Relaxed structures: OsIn2

In OsIn2, every Os atom was replaced by Fe or Ru. Each began in the structure of OsIn2, and the atoms and the lattice relaxed within its symmetry.

OsIn2 (Fddd), relaxed in PBEsol (GPAW):
{"group": "Fddd", "origin": 2, "cell": {"a": 5.148, "b": 8.819, "c": 9.476}, "sites": [["In", "16f", 0.125, 0.2983, 0.125], ["Os", "8b", 0.125, 0.125, 0.625]]}

FeIn2 (Fddd), spin-polarized, not the ground state, unstable to distortion according to a learned potential, relaxed in PBEsol (GPAW):
{"group": "Fddd", "origin": 2, "cell": {"a": 5.304, "b": 8.877, "c": 9.245}, "sites": [["Fe", "8b", 0.125, 0.125, 0.625], ["In", "16f", 0.125, 0.3071, 0.125]]}

RuIn2 (Fddd), relaxed in PBEsol (GPAW):
{"group": "Fddd", "origin": 2, "cell": {"a": 5.173, "b": 8.774, "c": 9.454}, "sites": [["In", "16f", 0.125, 0.3001, 0.125], ["Ru", "8b", 0.125, 0.125, 0.625]]}

FeIn2 (Fddd), held on the lattice of OsIn2, spin-polarized, relaxed in PBEsol (GPAW):
{"group": "Fddd", "origin": 2, "cell": {"a": 5.147, "b": 8.819, "c": 9.477}, "sites": [["Fe", "8b", 0.125, 0.125, 0.625], ["In", "16f", 0.125, 0.3018, 0.125]]}
